Crystal record: PdAgF4 (P21/c)

The starting structure is a calculated one from the Alexandria database (agm005740597).

Structure relaxed by r2SCAN in our DFT code. Also run on that structure: the hybrid HSE06 (our DFT code) and the hybrid HISS+SOC (our DFT code). Relaxed separately: PBEsol (our DFT code).

Computing times, on virtual CPUs of a shared AMD EPYC server
Method | k-points | One run
r2SCAN (our DFT code) | 6×7×6 | 90 s on 1 CPU
r2SCAN (VASP) | 6×7×6 | not given
PBEsol (our DFT code) | 6×7×6 | 71 s on 1 CPU
HLE17 (VASP) | 6×7×6 | not given
r2SCAN+SOC (our DFT code) | 6×7×6 | 3.5 min on 2 CPUs
HISS+SOC (our DFT code) | 6×7×6 | 11 min on 16 CPUs
HSE06 (our DFT code) | 6×7×6 | 3.1 min on 8 CPUs
PBEsol+DMFT (w2dynamics) | 6×6×6 | not given
One run is the wall time to compute the 12-atom cell from scratch, at fixed geometry with those k-points, plus any analysis of its bands, orbitals and charges, which differs between methods. DMFT's k-points and times are for primitive cells, which can have fewer atoms, and one run covers its bands and all the iterations of its loop.

HSE06 tends to make a metal's bands too wide and its moments too large, so a GGA is often nearer to measurement. HISS+SOC tends to make a metal's bands too wide and its moments too large, so a GGA is often nearer to measurement. HISS is a doubly range-separated hybrid on PBE, with exact exchange only at middle range. The density of states is a broadened average over interpolated bands, and can be 20% or more from the value at the Fermi level itself. A review of the runs doubts the band gap and density of states from PBEsol (our DFT code), r2SCAN (our DFT code), HLE17 (VASP), r2SCAN+SOC (our DFT code), HISS+SOC (our DFT code) and HSE06 (our DFT code), as a missing or small moment may come from starting with too little spin, or none.

The crystal is monoclinic (P21/c). Its primitive cell in POSCAR format:
PdAgF4
1.0
5.8566 0 0.1051
0 5.219 0
-1.6556 0 5.6044
F Pd Ag
8 2 2
Direct
0.1845 0.1528 0.3962
0.8155 0.8472 0.6038
0.8155 0.6528 0.1038
0.1845 0.3472 0.8962
0.3846 0.7459 0.7176
0.6154 0.2541 0.2824
0.6154 0.2459 0.7824
0.3846 0.7541 0.2176
0.5 0 0.5
0.5 0.5 0
0 0 0
0 0.5 0.5

Property | Method and value
Formation energy (eV/atom) | r2SCAN gives −1.396, PBEsol gives −1.166
Volume per atom (Å³) | r2SCAN gives 14.35, PBEsol gives 14.35
Bulk modulus (GPa) | PBEsol gives 70
Density of states within 0.4 eV of E_F (states/eV per atom) | r2SCAN gives 0.35, HSE06 gives 0.17, PBEsol gives 0.42, HISS+SOC gives 0.12
Shear modulus (GPa) | PBEsol gives 16
Debye temperature from elasticity (K) | PBEsol gives 231
Highest phonon at Γ (cm⁻¹) | PBEsol gives 514

It has no band gap in r2SCAN, and the states at the Fermi level are mainly Pd d and F p. It has none in HISS+SOC or HSE06 either. The machine-learned potential SevenNet-l3i5 disagrees on the bulk modulus, giving 37 GPa. Dynamical mean-field theory (PBEsol+DMFT in w2dynamics; U = 5.2 eV and J = 0.7 eV on Pd d; a static U of 12 eV on F p) describes the paramagnet at 600 K. Such results depend on U and J, and some true Mott insulators stay metals. The paramagnet is a metal whose carriers scatter off the localised d electrons of Pd, so no mass enhancement is given. It has unscreened d moments of up to 1.6 μB.

At 0 K, PBEsol finds no imaginary vibration at the zone centre.